Relaxed structures: SnO

Sheets with different numbers of (010) layers were taken from layered SnO, stacked as in the bulk. Each sheet stands free in vacuum, and its atoms and in-plane lattice relaxed.

A sheet of SnO (Pmn21), 1 layer, relaxed in optB88-vdW (SIESTA):
4
Lattice="3.6286 0 0 0 3.4501 0 0 0 15.6903" pbc="T T F"
Sn 0.209 1.725 6.468
O 2.512 0 7.089
O 0.698 1.725 8.602
Sn 2.024 0 9.222

A sheet of SnO (Pmn21), 2 layers, relaxed in optB88-vdW (SIESTA):
8
Lattice="3.6369 0 0 0 3.4488 0 0 0 21.5532" pbc="T T F"
Sn 0.208 1.724 6.364
O 2.52 0 6.982
O 0.702 1.724 8.498
Sn 2.026 0 9.117
Sn 0.208 1.724 12.436
O 2.52 0 13.055
O 0.701 1.724 14.571
Sn 2.026 0 15.19

A sheet of SnO (Pmn21), 3 layers, relaxed in rev-vdW-DF2 (VASP):
12
Lattice="3.8449 0 0 0 3.373 0 0 0 27.4162" pbc="T T F"
Sn 0.12 1.687 6.46
O 2.765 0 7.128
O 0.843 1.687 8.48
Sn 2.041 0 9.151
Sn 0.118 1.687 12.362
O 2.764 0 13.03
O 0.842 1.687 14.386
Sn 2.041 0 15.054
Sn 0.118 1.687 18.265
O 2.765 0 18.936
O 0.843 1.687 20.288
Sn 2.042 0 20.956

A sheet of SnO (Pmn21), 3 layers, relaxed in optB88-vdW (SIESTA):
12
Lattice="3.6414 0 0 0 3.4484 0 0 0 27.4162" pbc="T T F"
Sn 0.211 1.724 6.255
O 2.527 0 6.873
O 0.706 1.724 8.388
Sn 2.03 0 9.007
Sn 0.201 1.724 12.331
O 2.518 0 12.948
O 0.698 1.724 14.468
Sn 2.022 0 15.085
Sn 0.209 1.724 18.409
O 2.527 0 19.029
O 0.706 1.724 20.543
Sn 2.031 0 21.162
